Relaxed structures: MgScCu2

Films of MgScCu2 with (10-10) faces were cut to different thicknesses. Each has the bulk's composition, and bare surfaces. Indices refer to the conventional cell of the ordered crystal (P63/mmc). The in-plane lattice was held at the bulk's, and all atoms relaxed.

MgScCu2 (P63/mmc), relaxed in r2SCAN+rVV10:
{"group": "P6_3/mmc", "cell": {"a": 4.389, "c": 7.854}, "sites": [["Cu", "4f", "1/3", "2/3", 0.5909], ["Mg", "2a", 0, 0, 0], ["Sc", "2c", "1/3", "2/3", 0.25]]}

The (10-10) surface of MgScCu2 (P63/mmc), 3.8 Å film, relaxed in r2SCAN:
8
Lattice="4.4043 0 0 0 7.8784 0 0 0 15.5298" pbc="T T F"
Sc 0 1.97 6.528
Cu 0 4.719 6.712
Cu 0 7.099 6.712
Mg 2.202 0 7.765
Mg 2.202 3.939 7.765
Cu 0 0.779 8.818
Cu 0 3.16 8.818
Sc 0 5.909 9.002

The (10-10) surface of MgScCu2 (P63/mmc), 3.8 Å film, relaxed in PBEsol:
8
Lattice="4.382 0 0 0 7.814 0 0 0 15.5298" pbc="T T F"
Sc 0 1.953 6.541
Cu 0 4.676 6.711
Cu 0 7.045 6.711
Mg 2.191 0 7.765
Mg 2.191 3.907 7.765
Cu 0 0.769 8.819
Cu 0 3.138 8.819
Sc 0 5.86 8.989

The (10-10) surface of MgScCu2 (P63/mmc), 3.8 Å film, relaxed in r2SCAN+rVV10:
8
Lattice="4.3885 0 0 0 7.8544 0 0 0 15.5298" pbc="T T F"
Sc 0 1.964 6.522
Cu 0 4.705 6.715
Cu 0 7.077 6.715
Mg 2.194 0 7.765
Mg 2.194 3.927 7.765
Cu 0 0.778 8.814
Cu 0 3.149 8.814
Sc 0 5.891 9.008

The (10-10) surface of MgScCu2 (P63/mmc), 7.6 Å film, relaxed in r2SCAN:
16
Lattice="4.4043 0 0 0 7.8784 0 0 0 19.3245" pbc="T T F"
Sc 0 1.97 6.771
Cu 0 4.742 6.752
Cu 0 7.075 6.752
Mg 2.202 4.081 7.673
Mg 2.202 7.737 7.673
Cu 0 0.672 9.045
Cu 0 3.267 9.045
Sc 0 5.909 9.253
Sc 2.202 1.97 10.072
Cu 2.202 4.611 10.28
Cu 2.202 7.207 10.28
Mg 0 0.142 11.651
Mg 0 3.797 11.651
Cu 2.202 0.803 12.572
Cu 2.202 3.136 12.572
Sc 2.202 5.909 12.553

The (10-10) surface of MgScCu2 (P63/mmc), 7.6 Å film, relaxed in PBEsol:
16
Lattice="4.382 0 0 0 7.814 0 0 0 19.3245" pbc="T T F"
Sc 0 1.953 6.78
Cu 0 4.694 6.755
Cu 0 7.027 6.755
Mg 2.191 4.029 7.685
Mg 2.191 7.692 7.685
Cu 0 0.671 9.049
Cu 0 3.236 9.049
Sc 0 5.86 9.232
Sc 2.191 1.953 10.092
Cu 2.191 4.578 10.276
Cu 2.191 7.143 10.276
Mg 0 0.122 11.64
Mg 0 3.785 11.64
Sc 2.191 5.86 12.544
Cu 2.191 0.787 12.569
Cu 2.191 3.12 12.569

The (10-10) surface of MgScCu2 (P63/mmc), 7.6 Å film, relaxed in r2SCAN+rVV10:
16
Lattice="4.3885 0 0 0 7.8544 0 0 0 19.3245" pbc="T T F"
Sc 0 1.964 6.772
Cu 0 4.728 6.756
Cu 0 7.054 6.756
Mg 2.194 4.071 7.679
Mg 2.194 7.71 7.679
Cu 0 0.67 9.046
Cu 0 3.258 9.046
Sc 0 5.891 9.255
Sc 2.194 1.964 10.07
Cu 2.194 4.597 10.279
Cu 2.194 7.185 10.279
Mg 0 0.144 11.646
Mg 0 3.783 11.646
Cu 2.194 0.801 12.568
Cu 2.194 3.127 12.568
Sc 2.194 5.891 12.553

The (10-10) surface of MgScCu2 (P63/mmc), 11.4 Å film, relaxed in r2SCAN:
24
Lattice="4.4043 0 0 0 7.8784 0 0 0 23.1193" pbc="T T F"
Sc 0 1.97 6.744
Cu 0 4.731 6.7
Cu 0 7.087 6.7
Mg 2.202 4.056 7.711
Mg 2.202 7.761 7.711
Cu 0 0.703 9.044
Cu 0 3.236 9.044
Sc 0 5.909 9.119
Sc 2.202 1.97 10.213
Cu 2.202 4.65 10.318
Cu 2.202 7.168 10.318
Mg 0 0 11.56
Mg 0 3.939 11.56
Cu 2.202 0.711 12.802
Cu 2.202 3.228 12.802
Sc 2.202 5.909 12.906
Sc 0 1.97 14
Cu 0 4.642 14.075
Cu 0 7.175 14.075
Mg 2.202 0.117 15.408
Mg 2.202 3.822 15.408
Cu 0 0.792 16.419
Cu 0 3.147 16.419
Sc 0 5.909 16.375

The (10-10) surface of MgScCu2 (P63/mmc), 11.4 Å film, relaxed in PBEsol:
24
Lattice="4.382 0 0 0 7.814 0 0 0 23.1193" pbc="T T F"
Cu 0 4.684 6.721
Cu 0 7.037 6.721
Sc 0 1.953 6.756
Mg 2.191 4.003 7.732
Mg 2.191 7.718 7.732
Cu 0 0.699 9.054
Cu 0 3.208 9.054
Sc 0 5.86 9.125
Sc 2.191 1.953 10.232
Cu 2.191 4.612 10.321
Cu 2.191 7.109 10.321
Mg 0 0 11.56
Mg 0 3.907 11.56
Cu 2.191 0.705 12.798
Cu 2.191 3.202 12.798
Sc 2.191 5.86 12.887
Sc 0 1.953 13.994
Cu 0 4.606 14.065
Cu 0 7.115 14.065
Mg 2.191 0.096 15.387
Mg 2.191 3.811 15.387
Cu 0 0.777 16.398
Cu 0 3.13 16.398
Sc 0 5.86 16.363

The (10-10) surface of MgScCu2 (P63/mmc), 11.4 Å film, relaxed in r2SCAN+rVV10:
24
Lattice="4.3885 0 0 0 7.8544 0 0 0 23.1193" pbc="T T F"
Sc 0 1.964 6.748
Cu 0 4.716 6.71
Cu 0 7.065 6.71
Mg 2.194 4.043 7.721
Mg 2.194 7.738 7.721
Cu 0 0.701 9.051
Cu 0 3.226 9.051
Sc 0 5.891 9.128
Sc 2.194 1.964 10.22
Cu 2.194 4.635 10.321
Cu 2.194 7.146 10.321
Mg 0 0 11.56
Mg 0 3.927 11.56
Cu 2.194 0.708 12.798
Cu 2.194 3.219 12.798
Sc 2.194 5.891 12.899
Sc 0 1.964 13.991
Cu 0 4.629 14.068
Cu 0 7.153 14.068
Mg 2.194 0.116 15.398
Mg 2.194 3.811 15.398
Cu 0 0.789 16.409
Cu 0 3.138 16.409
Sc 0 5.891 16.372
